Relaxed structures: MnNi5Sb

One point defect at a time was put into MnNi5Sb: Sb-on-Ni antisite (12-fold site); Sb vacancy. The perfect cell has 28 atoms. Its lattice was held, and the atoms relaxed.

MnNi5Sb (P4/mmm), spin-polarized, relaxed in r2SCAN:
{"group": "P4/mmm", "cell": {"a": 3.566, "c": 7.188}, "sites": [["Mn", "1a", 0, 0, 0], ["Ni", "1c", 0.5, 0.5, 0], ["Ni", "4i", 0, 0.5, 0.2442], ["Sb", "1d", 0.5, 0.5, 0.5]]}

A neutral Sb-on-Ni antisite (12-fold site) in MnNi5Sb (P4/mmm), 28-atom cell, spin-polarized, relaxed in r2SCAN:
{"group": "I4/mmm", "cell": {"a": 7.133, "c": 14.375}, "sites": [["Mn", "8h", 0.2372, 0.2372, 0.5], ["Ni", "2b", 0, 0, 0.5], ["Ni", "4c", 0, 0.5, 0], ["Ni", "16n", 0, 0.2491, 0.3754], ["Ni", "16n", 0, 0.2561, 0.1236], ["Sb", "2a", 0, 0, 0], ["Sb", "4d", 0, 0.5, 0.25], ["Sb", "4e", 0, 0, 0.2486]]}

A neutral Sb-on-Ni antisite (12-fold site) in MnNi5Sb (P4/mmm), 28-atom cell, spin-polarized, relaxed in PBEsol:
{"group": "I4/mmm", "cell": {"a": 7.045, "c": 14.306}, "sites": [["Mn", "8h", 0.2385, 0.2385, 0], ["Ni", "2a", 0, 0, 0], ["Ni", "4c", 0, 0.5, 0], ["Ni", "16n", 0, 0.2487, 0.1232], ["Ni", "16n", 0, 0.257, 0.3767], ["Sb", "2b", 0, 0, 0.5], ["Sb", "4d", 0, 0.5, 0.25], ["Sb", "4e", 0, 0, 0.2513]]}

A neutral Sb vacancy in MnNi5Sb (P4/mmm), 28-atom cell, spin-polarized, relaxed in r2SCAN:
{"group": "I4/mmm", "cell": {"a": 7.133, "c": 14.375}, "sites": [["Mn", "8f", 0.25, 0.25, 0.25], ["Ni", "4d", 0, 0.5, 0.25], ["Ni", "4e", 0, 0, 0.2498], ["Ni", "16n", 0, 0.2448, 0.1274], ["Ni", "16n", 0, 0.2503, 0.3724], ["Sb", "2b", 0, 0, 0.5], ["Sb", "4c", 0, 0.5, 0]]}

A neutral Sb vacancy in MnNi5Sb (P4/mmm), 28-atom cell, spin-polarized, relaxed in PBEsol:
{"group": "I4/mmm", "cell": {"a": 7.045, "c": 14.306}, "sites": [["Mn", "8f", 0.25, 0.25, 0.25], ["Ni", "4d", 0, 0.5, 0.25], ["Ni", "4e", 0, 0, 0.2495], ["Ni", "16n", 0, 0.2453, 0.128], ["Ni", "16n", 0, 0.2507, 0.3715], ["Sb", "2b", 0, 0, 0.5], ["Sb", "4c", 0, 0.5, 0]]}
